Relaxed structures: Ba2Lu2O5

One point defect at a time was put into Ba2Lu2O5: O vacancy (site 3 of 3); Ba vacancy; Li interstitial. The perfect cell has 36 atoms. Its lattice was held, and the atoms relaxed.

Ba2Lu2O5 (Ima2), relaxed in r2SCAN:
{"group": "Ima2", "cell": {"a": 16.545, "b": 6.312, "c": 6.132}, "sites": [["Ba", "8c", 0.1072, 0.5223, 0.4996], ["Lu", "4a", 0, 0, 0.5064], ["Lu", "4b", 0.25, 0.0691, 0.4681], ["O", "4b", 0.25, 0.1413, 0.1347], ["O", "8c", 0.0114, 0.2455, 0.2535], ["O", "8c", 0.1373, 0.5644, 0.0277]]}

Ba2Lu2O5 (Ima2), relaxed in r2SCAN+D3(BJ):
{"group": "Ima2", "cell": {"a": 16.493, "b": 6.294, "c": 6.11}, "sites": [["Ba", "8c", 0.1073, 0.0218, 0.4991], ["Lu", "4a", 0, 0, 0.0062], ["Lu", "4b", 0.25, 0.5686, 0.4685], ["O", "4b", 0.25, 0.6408, 0.1343], ["O", "8c", 0.0117, 0.7453, 0.2531], ["O", "8c", 0.1373, 0.0651, 0.0286]]}

A neutral O vacancy (site 3 of 3) in Ba2Lu2O5 (Ima2), 36-atom cell, relaxed in r2SCAN:
35
Lattice="0 6.3123 -6.1324 0 6.3123 6.1324 8.2723 3.1562 3.0662" pbc="T T T"
Ba 6.454 9.297 -3.098
Ba 1.764 9.388 -3.061
O 0.175 4.775 -1.558
O 4.138 5.377 -0.855
O 4.147 11.698 -0.868
O 2.225 2.781 -0.25
O 5.99 9.041 -0.171
O 2.264 9.062 -0.119
Ba 1.782 6.436 0.026
Ba 6.482 6.383 0.005
Lu 8.105 9.444 -0.038
Lu 0.048 9.461 -0.018
Lu 4.113 3.543 0.181
Lu 4.122 9.9 0.188
O 0.196 4.709 1.52
O 8.017 4.702 1.523
O 0.217 11.048 1.519
O 8.15 11.008 1.5
O 4.123 4.125 2.184
O 4.155 10.375 2.225
O 6.016 6.747 2.937
Lu 0 6.321 3.035
Lu 8.263 6.316 3.03
O 2.252 6.733 2.969
O 6.099 12.944 2.972
Ba 6.501 9.34 3.11
Ba 1.781 9.363 3.082
Lu 4.141 5.909 3.25
Lu 4.241 12.194 3.249
O 0.155 4.753 4.579
O 8.163 4.75 4.601
O 8.101 11.072 4.596
O 6.01 9.065 5.946
Ba 1.762 6.472 6.055
Ba 6.478 6.476 6.146

A neutral O vacancy (site 3 of 3) in Ba2Lu2O5 (Ima2), 36-atom cell, relaxed in PBEsol:
35
Lattice="0 6.28 -6.0919 0 6.2801 6.092 8.1894 3.1401 3.046" pbc="T T T"
Ba 6.395 9.247 -3.072
Ba 1.738 9.334 -3.03
O 0.189 4.754 -1.542
O 4.097 5.371 -0.831
O 4.104 11.656 -0.849
O 2.209 2.744 -0.275
O 5.931 8.979 -0.19
O 2.241 8.998 -0.146
Ba 1.755 6.41 0.025
Ba 6.421 6.358 0.009
Lu 0.044 9.415 -0.016
Lu 8.03 9.396 -0.036
Lu 4.072 3.528 0.181
Lu 4.081 9.851 0.184
O 0.209 4.681 1.515
O 7.922 4.673 1.52
O 8.057 10.949 1.497
O 0.229 10.989 1.511
O 4.077 4.073 2.192
O 4.11 10.308 2.221
O 2.23 6.718 2.934
O 5.958 6.724 2.906
O 6.024 12.908 2.925
Lu 0.002 6.291 3.016
Lu 8.184 6.283 3.012
Ba 1.76 9.313 3.067
Ba 6.435 9.286 3.096
Lu 4.099 5.873 3.227
Lu 4.189 12.129 3.229
O 0.162 4.733 4.551
O 8.098 4.731 4.579
O 8.003 11.024 4.57
O 5.95 9.003 5.887
Ba 1.743 6.443 6.016
Ba 6.413 6.45 6.11

A neutral O vacancy (site 3 of 3) in Ba2Lu2O5 (Ima2), 36-atom cell, relaxed in r2SCAN+D3(BJ):
35
Lattice="0 6.2944 -6.1104 0 6.2944 6.1104 8.2467 3.1472 3.0552" pbc="T T T"
Ba 6.431 9.273 -3.084
Ba 1.761 9.362 -3.047
O 0.185 4.763 -1.55
O 4.122 5.362 -0.854
O 4.134 11.666 -0.864
O 2.217 2.766 -0.253
O 5.973 9.007 -0.178
O 2.258 9.028 -0.129
Ba 1.778 6.413 0.028
Ba 6.457 6.362 0.007
Lu 0.05 9.434 -0.016
Lu 8.083 9.417 -0.037
Lu 4.099 3.53 0.179
Lu 4.11 9.867 0.182
O 0.201 4.695 1.517
O 7.984 4.687 1.522
O 0.229 11.017 1.515
O 8.119 10.976 1.497
O 4.109 4.113 2.178
O 4.141 10.346 2.215
O 5.997 6.738 2.919
Lu 0 6.303 3.026
Lu 8.237 6.299 3.02
O 2.243 6.72 2.953
O 6.079 12.91 2.957
Ba 1.778 9.339 3.075
Ba 6.478 9.321 3.102
Lu 4.128 5.898 3.236
Lu 4.222 12.167 3.231
O 0.159 4.74 4.565
O 8.134 4.738 4.587
O 8.071 11.043 4.583
O 5.993 9.036 5.922
Ba 1.759 6.451 6.038
Ba 6.457 6.452 6.129

A neutral Ba vacancy in Ba2Lu2O5 (Ima2), 36-atom cell, spin-polarized, relaxed in r2SCAN:
35
Lattice="0 6.3123 -6.1324 0 6.3123 6.1324 8.2723 3.1562 3.0662" pbc="T T T"
Lu 0.044 6.31 -3.133
Ba 1.819 9.298 -3.058
Ba 6.636 9.355 -3.073
O 2.22 6.713 -2.879
O 0.11 4.766 -1.546
O 4.216 11.689 -0.887
O 4.214 5.392 -0.844
O 2.22 3.028 -0.22
O 2.232 9.043 -0.191
O 6 9.131 -0.096
Lu 0.034 3.095 -0.035
Ba 1.819 6.411 -0.046
Ba 6.463 6.493 0.008
Lu 0.029 9.485 -0.038
Lu 4.171 3.583 0.188
Lu 4.076 9.957 0.193
O 8.032 4.776 1.418
O 0.151 4.704 1.485
O 8.052 11.01 1.528
O 0.088 10.922 1.607
O 4.182 4.024 2.23
O 4.113 10.369 2.258
O 2.257 6.69 2.716
O 6.009 6.682 2.914
O 6.019 13.041 2.921
Lu 0.069 6.296 3.047
Ba 6.479 9.31 3.042
Ba 1.807 9.294 3.099
Lu 4.11 5.864 3.257
Lu 4.132 12.202 3.261
O 0.105 4.664 4.484
O 8.101 11.043 4.541
O 8.077 4.811 4.645
O 6.06 9.083 5.936
Ba 6.444 6.436 6.128

A neutral Ba vacancy in Ba2Lu2O5 (Ima2), 36-atom cell, spin-polarized, relaxed in PBEsol:
35
Lattice="0 6.28 -6.0919 0 6.2801 6.092 8.1894 3.1401 3.046" pbc="T T T"
Lu 0.044 6.276 -3.11
Ba 1.796 9.246 -3.022
Ba 6.57 9.307 -3.047
O 2.201 6.698 -2.846
O 0.107 4.756 -1.523
O 4.177 11.639 -0.869
O 4.177 5.391 -0.818
O 2.21 3.001 -0.274
O 2.207 8.989 -0.215
O 5.941 9.068 -0.112
Lu 0.045 3.077 -0.035
Ba 1.795 6.385 -0.046
Ba 6.406 6.468 0.016
Lu 0.02 9.436 -0.034
Lu 4.131 3.573 0.187
Lu 4.037 9.904 0.194
O 7.935 4.751 1.404
O 0.168 4.68 1.471
O 7.949 10.946 1.526
O 0.095 10.854 1.608
O 4.138 3.986 2.233
O 4.072 10.306 2.255
O 2.236 6.675 2.686
O 5.952 6.654 2.888
O 5.956 13.006 2.896
Lu 0.061 6.263 3.024
Ba 6.418 9.246 3.029
Ba 1.791 9.238 3.091
Lu 4.068 5.83 3.237
Lu 4.095 12.14 3.247
O 0.104 4.63 4.444
O 8.001 10.977 4.5
O 7.996 4.796 4.628
O 5.997 9.017 5.872
Ba 6.384 6.412 6.083

A neutral Ba vacancy in Ba2Lu2O5 (Ima2), 36-atom cell, spin-polarized, relaxed in r2SCAN+D3(BJ):
35
Lattice="0 6.2944 -6.1104 0 6.2944 6.1104 8.2467 3.1472 3.0552" pbc="T T T"
Lu 0.044 6.292 -3.123
Ba 6.611 9.33 -3.06
Ba 1.816 9.273 -3.049
O 2.213 6.697 -2.874
O 0.111 4.753 -1.54
O 4.189 11.671 -0.871
O 4.2 5.375 -0.844
O 2.215 3.009 -0.222
O 2.226 9.011 -0.196
O 5.981 9.105 -0.11
Lu 0.034 3.085 -0.034
Ba 1.817 6.389 -0.045
Ba 6.439 6.473 0.008
Lu 0.031 9.458 -0.037
Lu 4.159 3.568 0.188
Lu 4.061 9.928 0.189
O 8.002 4.762 1.415
O 0.157 4.69 1.481
O 8.022 10.977 1.523
O 0.095 10.89 1.601
O 4.17 4.011 2.229
O 4.103 10.333 2.251
O 2.251 6.678 2.701
O 5.991 6.665 2.905
O 6.003 13.008 2.906
Lu 0.069 6.279 3.038
Ba 6.456 9.286 3.038
Ba 1.805 9.27 3.093
Lu 4.119 12.169 3.242
Lu 4.094 5.853 3.25
O 0.113 4.653 4.471
O 8.07 11.013 4.526
O 8.05 4.796 4.628
O 6.044 9.052 5.914
Ba 6.422 6.417 6.11

A neutral Li interstitial in Ba2Lu2O5 (Ima2), 36-atom cell, spin-polarized, relaxed in r2SCAN:
37
Lattice="0 6.3123 -6.1324 0 6.3123 6.1324 8.2723 3.1562 3.0662" pbc="T T T"
Ba 6.481 9.253 -3.064
O 2.17 6.51 -2.986
Ba 1.871 9.055 -2.986
O 0.086 4.773 -1.518
O 4.182 5.33 -0.938
O 4.224 11.72 -0.736
O 2.281 2.814 -0.253
Ba 1.818 6.468 -0.283
O 2.351 9.039 -0.28
O 5.994 8.991 -0.29
Ba 6.506 6.384 -0.079
Lu 0.042 3.205 0.026
Lu 8.184 9.426 -0.042
Lu 0.111 9.487 -0.004
Lu 4.167 3.552 0.213
Lu 4.187 9.87 0.193
O 0.269 11.04 1.516
O 8.112 11.026 1.515
O 0.54 4.775 1.586
O 8.055 4.762 1.579
O 3.978 4.435 2.133
Li 2.236 5.207 2.078
O 4.205 10.349 2.225
Lu 0.033 6.401 3.107
O 2.347 6.747 3.096
O 6.187 12.906 3.116
Ba 1.826 9.427 3.153
Ba 6.556 9.464 3.172
Lu 4.201 12.228 3.169
O 6.145 6.886 3.257
Lu 4.286 6.043 3.44
O 0.189 4.802 4.624
O 8.176 4.776 4.629
O 8.255 11.104 4.625
O 6.124 9.18 5.954
Ba 1.824 6.496 6.172
Ba 6.568 6.531 6.212

A neutral Li interstitial in Ba2Lu2O5 (Ima2), 36-atom cell, spin-polarized, relaxed in PBEsol (doubtful):
37
Lattice="0 6.28 -6.0919 0 6.2801 6.092 8.1894 3.1401 3.046" pbc="T T T"
O 2.186 6.551 -2.988
Ba 6.425 9.251 -3.03
Ba 1.826 9.052 -2.929
O 0.128 4.75 -1.51
O 4.146 5.315 -0.914
O 4.179 11.674 -0.711
O 2.278 2.748 -0.251
Ba 1.797 6.479 -0.281
O 2.287 9.016 -0.258
O 5.96 8.959 -0.276
Lu 0.073 3.181 0.026
Ba 6.442 6.386 -0.044
Lu 8.122 9.386 -0.042
Lu 0.07 9.451 0
Lu 4.131 3.539 0.198
Lu 4.142 9.809 0.198
O 0.27 10.981 1.516
O 8.024 10.97 1.515
O 7.97 4.735 1.561
O 0.533 4.752 1.563
Li 2.232 5.168 2.028
O 3.964 4.351 2.149
O 4.162 10.27 2.231
O 6.075 12.94 3.018
Lu 0.02 6.357 3.079
O 2.304 6.697 3.066
Ba 1.807 9.337 3.115
Ba 6.489 9.366 3.14
O 6.11 6.826 3.236
Lu 4.16 12.148 3.164
Lu 4.245 6.008 3.414
O 0.195 4.777 4.59
O 8.106 4.752 4.599
O 8.109 11.052 4.593
O 6.048 9.074 5.923
Ba 1.795 6.441 6.111
Ba 6.505 6.481 6.153

A neutral Li interstitial in Ba2Lu2O5 (Ima2), 36-atom cell, spin-polarized, relaxed in r2SCAN+D3(BJ):
37
Lattice="0 6.2944 -6.1104 0 6.2944 6.1104 8.2467 3.1472 3.0552" pbc="T T T"
Ba 6.455 9.233 -3.054
O 2.161 6.494 -2.983
Ba 1.866 9.034 -2.975
O 0.09 4.76 -1.511
O 4.168 5.313 -0.933
O 4.21 11.691 -0.73
O 2.272 2.799 -0.252
Ba 1.815 6.45 -0.276
O 2.342 9.009 -0.28
O 5.973 8.957 -0.292
Ba 6.482 6.363 -0.069
Lu 0.041 3.195 0.028
Lu 8.155 9.4 -0.041
Lu 0.111 9.461 -0.002
Lu 4.156 3.535 0.212
Lu 4.174 9.839 0.192
O 0.272 11.009 1.512
O 8.082 10.995 1.512
O 8.026 4.745 1.576
O 0.54 4.759 1.581
O 3.971 4.418 2.128
Li 2.234 5.189 2.067
O 4.192 10.318 2.22
Lu 0.038 6.381 3.096
O 2.341 6.735 3.072
Ba 1.822 9.405 3.142
O 6.168 12.877 3.096
O 6.125 6.873 3.232
Ba 6.533 9.441 3.163
Lu 4.187 12.199 3.155
Lu 4.274 6.03 3.426
O 0.202 4.788 4.606
O 8.138 4.764 4.614
O 8.226 11.073 4.609
O 6.107 9.147 5.931
Ba 1.821 6.474 6.158
Ba 6.545 6.511 6.196
